Computed properties of PtIn2SnO6 (R3)

This crystal was derived from NiIn2SnO6 (R3) by replacing Ni by Pt.

Method
We optimised the atoms and lattice with plane-wave r2SCAN in our DFT code, keeping the symmetry. For comparison we relaxed it with the hybrid HSE06 (our DFT code), PBEsol (our DFT code) and the machine-learned potential SevenNet-l3i5.

Computing times, on virtual CPUs of a shared AMD EPYC server
Method | k-points | One run
r2SCAN (our DFT code) | 7×7×7 | 1.9 min on 1 CPU
r2SCAN (VASP) | 7×7×7 | not given
PBEsol (our DFT code) | 7×7×7 | 59 s on 1 CPU
MS1 (VASP) | 7×7×7 | not given
r2SCAN+rVV10 (our DFT code) | 7×7×7 | 68 s on 1 CPU
HSE06 (our DFT code) | 7×7×7 | 93 s on 6 CPUs
HSE12 (our DFT code) | 7×7×7 | 95 s on 6 CPUs
SevenNet-l3i5 | n/a | under 1 s on 1 CPU
One run is the wall time to compute the 10-atom cell from scratch, at fixed geometry with those k-points, plus any analysis of its bands, orbitals and charges, which differs between methods.

HSE06 tends to make a metal's bands too wide and its moments too large, so a GGA is often nearer to measurement. The density of states is a broadened average over interpolated bands, and can be 20% or more from the value at the Fermi level itself.

Structure
data_PtIn2SnO6
_symmetry_space_group_name_H-M 'R3'
_symmetry_Int_Tables_number 146
_cell_length_a 5.506
_cell_length_b 5.506
_cell_length_c 14.595
_cell_angle_alpha 90
_cell_angle_beta 90
_cell_angle_gamma 120
loop_
_atom_site_label
_atom_site_fract_x
_atom_site_fract_y
_atom_site_fract_z
O1 0.0383 0.6601 0.2656
O2 0.0151 0.3118 0.1024
Pt1 0 0 0.0027
In1 0 0 0.2124
In2 0 0 0.7107
Sn1 0 0 0.5001

Properties
Method | Formation energy (eV/atom) | Volume per atom (Å³) | Density of states at E_F (states/eV per atom)
r2SCAN | −1.275 | 12.77 | 0.41
HSE06 | −1.043 | 12.71 | 0.22
PBEsol | −1.168 | 12.79 | 0.18
SevenNet-l3i5 | n/a | 13.10 | n/a

It has no band gap in r2SCAN, and the states at the Fermi level are mainly Pt d and O p. It has none in HSE06 or HSE12 either.

Stability
At 0 K, SevenNet-l3i5 finds it unstable against strain.